Trigonal KInCl2 from first principles

KInCl2 was modelled from KAuCl2 (R-3m) by replacing Au by In.

HSE06: hybrid DFT (VASP), gave the structure
r2SCAN: meta-GGA DFT (VASP), relaxed for itself
PET-OMat-S: machine-learned potential, relaxed for itself
mTASK: meta-GGA DFT (VASP), at the HSE06 geometry

Computing times, on virtual CPUs of a shared Intel Xeon server
Method | k-points | One run
HSE06 (VASP) | 5×5×5 | 5.5 min on 12 CPUs
r2SCAN (VASP) | 7×7×7 | 2.4 min on 1 CPU
mTASK (VASP) | 7×7×7 | 12 min on 1 CPU
DD-RSH-CAM (VASP) | 4×4×4 | 7.2 min on 2 CPUs
PET-OMat-S | n/a | under 1 s on 1 CPU
One run is the wall time to compute the 4-atom cell from scratch, at fixed geometry with those k-points, plus any analysis of its bands, orbitals and charges, which differs between methods. One run of DD-RSH-CAM (VASP) leaves out the run for its permittivity. Semilocal runs correct the energies, forces and stresses of HSE06 (VASP) for a coarse k-mesh, and a single run's time leaves them out.

The cell's proportions changed by 39% as it relaxed. A machine-learned potential finds that this structure, once disturbed, distorts and gains at least 141 meV per atom. mTASK is a more strongly nonlocal form of the meta-GGA TASK, made for the gaps of low-dimensional materials.

Trigonal, R-3m (No. 166, hexagonal axes), with a = 4.661 Å, c = 26.820 Å
Cl 6c (0, 0, 0.3966)
K 3a (0, 0, 0)
In 3b (0, 0, 1/2)

K has 6 Cl at 3.18 Å.

Property | Method and value
Band gap (eV) | HSE06 gives 2.08, r2SCAN gives 1.33, mTASK gives 2.80
Formation energy (eV/atom) | HSE06 gives −1.265, r2SCAN gives −1.362, PET-OMat-S gives −1.360
Volume per atom (Å³) | HSE06 gives 42.06, r2SCAN gives 39.07, PET-OMat-S gives 42.74
Harmonic-mean electron mass (m_e) | r2SCAN gives 0.610
Harmonic-mean hole mass (m_e) | r2SCAN gives 2.45
Highest TO phonon at Γ (cm⁻¹) | PET-OMat-S gives 201

In HSE06 the gap is indirect. LDA in the program GPAW disagrees on the volume per atom, giving 32.57 Å³. Local-orbital PBEsol+D3(BJ) in the program SIESTA disagrees on the volume per atom, giving 34.56 Å³.

At 0 K, PBEsol in the program VASP finds it unstable, with imaginary vibration at the zone centre (down to 63i cm⁻¹).